Relaxed structures: Ta2O5

A uniaxial stress strained Ta2O5 along [010]. Positive strain is tensile. The atoms and the rest of the lattice relaxed, so that the only stress is the imposed one.

Ta2O5 (Pmm2), -1.2% uniaxial strain along [010], relaxed in PBEsol:
{"group": "Pmm2", "cell": {"a": 3.827, "b": 7.219, "c": 6.215}, "sites": [["O", "1a", 0, 0, 0.1169], ["O", "1b", 0, 0.5, 0.8631], ["O", "1c", 0.5, 0, 0.4291], ["O", "1d", 0.5, 0.5, 0.564], ["O", "2g", 0, 0.1749, 0.7027], ["O", "2g", 0, 0.2979, 0.3299], ["O", "2h", 0.5, 0.2741, 0.0241], ["Ta", "1a", 0, 0, 0.4601], ["Ta", "1b", 0, 0.5, 0.5312], ["Ta", "2g", 0, 0.252, 0.9981]]}

Ta2O5 (Pmm2), -2.4% uniaxial strain along [010], relaxed in PBEsol:
{"group": "Pmm2", "cell": {"a": 3.827, "b": 7.131, "c": 6.248}, "sites": [["O", "1a", 0, 0, 0.118], ["O", "1b", 0, 0.5, 0.8623], ["O", "1c", 0.5, 0, 0.4289], ["O", "1d", 0.5, 0.5, 0.5656], ["O", "2g", 0, 0.1765, 0.7021], ["O", "2g", 0, 0.2976, 0.3293], ["O", "2h", 0.5, 0.2742, 0.0244], ["Ta", "1a", 0, 0, 0.4593], ["Ta", "1b", 0, 0.5, 0.5328], ["Ta", "2g", 0, 0.2521, 0.9979]]}

Ta2O5 (Pmm2), -3.6% uniaxial strain along [010], relaxed in PBEsol:
{"group": "Pmm2", "cell": {"a": 3.828, "b": 7.043, "c": 6.281}, "sites": [["O", "1a", 0, 0, 0.1195], ["O", "1b", 0, 0.5, 0.8616], ["O", "1c", 0.5, 0, 0.4288], ["O", "1d", 0.5, 0.5, 0.5673], ["O", "2g", 0, 0.1782, 0.7014], ["O", "2g", 0, 0.2976, 0.3284], ["O", "2h", 0.5, 0.2741, 0.0244], ["Ta", "1a", 0, 0, 0.4585], ["Ta", "1b", 0, 0.5, 0.5345], ["Ta", "2g", 0, 0.2522, 0.9977]]}

Ta2O5 (Pmm2), -3.6% uniaxial strain along [010], other dimensions held, relaxed in PBEsol:
{"group": "Pmm2", "cell": {"a": 3.827, "b": 7.043, "c": 6.183}, "sites": [["O", "1a", 0, 0, 0.1182], ["O", "1b", 0, 0.5, 0.8632], ["O", "1c", 0.5, 0, 0.428], ["O", "1d", 0.5, 0.5, 0.5661], ["O", "2g", 0, 0.1794, 0.7001], ["O", "2g", 0, 0.2978, 0.3281], ["O", "2h", 0.5, 0.2746, 0.0237], ["Ta", "1a", 0, 0, 0.458], ["Ta", "1b", 0, 0.5, 0.5366], ["Ta", "2g", 0, 0.2529, 0.0001]]}
